YSc2Ga3N6 (P-3m1)

YSc2Ga3N6 was derived from YSc2Al3N6 (P-3m1; itself made from ScN by substitution) by replacing Al by Ga.

Method
r2SCAN: meta-GGA DFT (our DFT code), gave the structure
HSE06: hybrid DFT (our DFT code), at the r2SCAN geometry
PBEsol: plane-wave DFT (our DFT code), relaxed for itself

Computing times, on virtual CPUs of a shared AMD EPYC server
Method | k-points | One run
r2SCAN (our DFT code) | 9×9×2 | 30 s on 1 CPU
PBEsol (our DFT code) | 9×9×2 | 17 s on 1 CPU
r2SCAN+rVV10 (our DFT code) | 9×9×2 | 18 s on 1 CPU
rMS-RPBEl (VASP) | 9×9×2 | not given
HSE06 (our DFT code) | 5×5×1 | 27 s on 1 CPU
RS-DDH (our DFT code) | 5×5×1 | 33 s on 1 CPU
One run is the wall time to compute the 12-atom cell from scratch, at fixed geometry with those k-points, plus any analysis of its bands, orbitals and charges, which differs between methods. One run of RS-DDH (our DFT code) leaves out the run for its permittivity.

A machine-learned potential finds that this structure, once disturbed, distorts and gains at least 56 meV per atom.

Properties
Property | r2SCAN | HSE06 | PBEsol
Band gap (eV) | 0.76 | 1.36 | 0.33
Formation energy (eV/atom) | −1.054 | n/a | −0.996
Volume per atom (Å³) | 10.91 | n/a | 10.80
Harmonic-mean electron mass (m_e) | 0.336 | n/a | 0.281
Harmonic-mean hole mass (m_e) | 0.55 | n/a | 0.51
Highest TO phonon at Γ (cm⁻¹) | n/a | n/a | 655

In r2SCAN the gap is indirect; the valence edge is mainly N p; the conduction edge is mainly Y d and Sc d.

Stability
At 0 K, PBEsol finds it unstable, with imaginary vibration at the zone centre (down to 76i cm⁻¹).

Structure
The crystal is trigonal (P-3m1). Its primitive cell in POSCAR format:
YSc2Ga3N6
1.0
3.1463 0 0
-1.5731 2.7248 0
0 0 15.2775
N Ga Sc Y
6 3 2 1
Direct
0.6667 0.3333 0.0786
0 0 0.234
0.3333 0.6667 0.4031
0.6667 0.3333 0.5969
0 0 0.766
0.3333 0.6667 0.9214
0 0 0
0.3333 0.6667 0.1573
0.6667 0.3333 0.8427
0.6667 0.3333 0.3175
0.3333 0.6667 0.6825
0 0 0.5

Y has 6 N at 2.34 Å; Sc has 6 N at 2.22 to 2.24 Å; Ga has 6 N at 2.16 to 2.18 Å.